Relaxed structures: ScVO4

In ScVO4, one Sc atom in 6 was replaced by Y, Sn or Pb. All runs used one cell of 36 atoms, in which the atoms and the lattice relaxed.

Y substituting for Sc in ScVO4 (I41/amd), 1 in 6, relaxed in r2SCAN:
{"group": "I-4m2", "cell": {"a": 6.845, "c": 18.413}, "sites": [["O", "8i", 0, 0.1914, 0.4405], ["O", "8i", 0, 0.1926, 0.7725], ["O", "8i", 0, 0.1941, 0.111], ["O", "8i", 0, 0.3076, 0.6431], ["O", "8i", 0, 0.3077, 0.3091], ["O", "8i", 0, 0.3164, 0.9771], ["Sc", "2d", 0, 0.5, 0.75], ["Sc", "4e", 0, 0, 0.3341], ["Sc", "4f", 0, 0.5, 0.0839], ["V", "2b", 0, 0, 0.5], ["V", "2c", 0, 0.5, 0.25], ["V", "4e", 0, 0, 0.1692], ["V", "4f", 0, 0.5, 0.5843], ["Y", "2a", 0, 0, 0]]}

Y substituting for Sc in ScVO4 (I41/amd), 1 in 6, relaxed in PBEsol:
{"group": "I-4m2", "cell": {"a": 6.834, "c": 18.281}, "sites": [["O", "8i", 0, 0.1841, 0.2276], ["O", "8i", 0, 0.1929, 0.5594], ["O", "8i", 0, 0.193, 0.8933], ["O", "8i", 0, 0.3054, 0.3607], ["O", "8i", 0, 0.3068, 0.0221], ["O", "8i", 0, 0.3081, 0.6902], ["Sc", "2a", 0, 0, 0], ["Sc", "4e", 0, 0, 0.3339], ["Sc", "4f", 0, 0.5, 0.5842], ["V", "2b", 0, 0, 0.5], ["V", "2d", 0, 0.5, 0.75], ["V", "4e", 0, 0, 0.1658], ["V", "4f", 0, 0.5, 0.0807], ["Y", "2c", 0, 0.5, 0.25]]}

Sn substituting for Sc in ScVO4 (I41/amd), 1 in 6, spin-polarized, relaxed in r2SCAN:
36
Lattice="-6.7847 0 -0.0007 0 -6.7857 0 -3.3914 -3.3929 9.2439" pbc="T T T"
V -3.404 -3.39 0.008
O -4.707 -6.783 0.449
O -2.094 -6.783 0.453
O -4.699 -3.39 1.137
O -2.109 -3.39 1.136
V -3.402 -6.783 1.548
Sn -6.797 -3.39 1.552
O -6.792 -5.487 1.962
O -6.792 -1.292 1.962
O -3.402 -5.475 2.643
O -3.402 -1.304 2.643
V -6.792 -6.783 3.091
Sc -3.401 -3.39 3.115
O -5.487 -3.39 3.565
O -1.311 -3.39 3.557
O -8.103 -6.783 4.174
O -5.483 -6.783 4.174
Sc -3.401 -6.783 4.615
V -6.794 -3.39 4.68
O -3.4 -4.696 5.076
O -3.4 -2.083 5.076
O -6.796 -8.858 5.757
O -6.796 -4.707 5.757
Sc -6.795 -6.783 6.172
V -3.404 -3.39 6.169
O -8.871 -6.783 6.585
O -4.72 -6.783 6.586
O -8.883 -3.39 7.266
O -4.711 -3.39 7.264
V -3.403 -6.783 7.664
Sc -6.797 -3.39 7.73
O -6.796 -8.092 8.168
O -6.796 -5.473 8.168
O -3.403 -8.087 8.782
O -3.403 -5.478 8.782
Sc -3.401 -3.39 9.223

Sn substituting for Sc in ScVO4 (I41/amd), 1 in 6, spin-polarized, relaxed in PBEsol:
36
Lattice="-6.7842 0 -0.0014 0 -6.7846 0 -3.3901 -3.3923 9.1823" pbc="T T T"
V -3.403 -3.389 0.006
O -4.71 -6.781 0.443
O -2.094 -6.781 0.443
O -4.688 -3.389 1.141
O -2.119 -3.389 1.141
V -3.402 -6.781 1.538
Sn -6.796 -3.389 1.539
O -6.794 -5.497 1.935
O -6.794 -1.282 1.935
O -3.402 -5.474 2.634
O -3.402 -1.305 2.634
V -6.794 -6.781 3.07
Sc -3.4 -3.389 3.098
O -5.477 -3.389 3.555
O -1.321 -3.389 3.551
O -8.107 -6.781 4.151
O -5.483 -6.781 4.154
Sc -3.402 -6.781 4.579
V -6.793 -3.389 4.655
O -3.4 -4.7 5.038
O -3.4 -2.079 5.038
O -6.794 -8.855 5.729
O -6.794 -4.708 5.729
Sc -6.792 -6.781 6.129
V -3.401 -3.389 6.13
O -8.865 -6.781 6.53
O -4.719 -6.781 6.529
O -8.875 -3.389 7.221
O -4.712 -3.389 7.22
V -3.401 -6.781 7.604
Sc -6.793 -3.389 7.68
O -6.793 -8.093 8.106
O -6.793 -5.469 8.106
O -3.401 -8.096 8.706
O -3.401 -5.467 8.706
Sc -3.4 -3.389 9.161

Pb substituting for Sc in ScVO4 (I41/amd), 1 in 6, spin-polarized, relaxed in r2SCAN:
{"group": "I-4m2", "cell": {"a": 6.849, "c": 18.514}, "sites": [["O", "8i", 0, 0.1908, 0.4404], ["O", "8i", 0, 0.1931, 0.7712], ["O", "8i", 0, 0.1972, 0.1144], ["O", "8i", 0, 0.3075, 0.3088], ["O", "8i", 0, 0.3079, 0.6424], ["O", "8i", 0, 0.3187, 0.9787], ["Pb", "2a", 0, 0, 0], ["Sc", "2d", 0, 0.5, 0.75], ["Sc", "4e", 0, 0, 0.3348], ["Sc", "4f", 0, 0.5, 0.0857], ["V", "2b", 0, 0, 0.5], ["V", "2c", 0, 0.5, 0.25], ["V", "4e", 0, 0, 0.1711], ["V", "4f", 0, 0.5, 0.5841]]}

Pb substituting for Sc in ScVO4 (I41/amd), 1 in 6, spin-polarized, relaxed in PBEsol (doubtful):
{"group": "I-4m2", "cell": {"a": 6.843, "c": 18.387}, "sites": [["O", "8i", 0, 0.1907, 0.4399], ["O", "8i", 0, 0.1939, 0.7705], ["O", "8i", 0, 0.198, 0.1148], ["O", "8i", 0, 0.3068, 0.309], ["O", "8i", 0, 0.3078, 0.6424], ["O", "8i", 0, 0.3211, 0.9808], ["Pb", "2a", 0, 0, 0], ["Sc", "2d", 0, 0.5, 0.75], ["Sc", "4e", 0, 0, 0.3352], ["Sc", "4f", 0, 0.5, 0.0858], ["V", "2b", 0, 0, 0.5], ["V", "2c", 0, 0.5, 0.25], ["V", "4e", 0, 0, 0.1716], ["V", "4f", 0, 0.5, 0.5837]]}
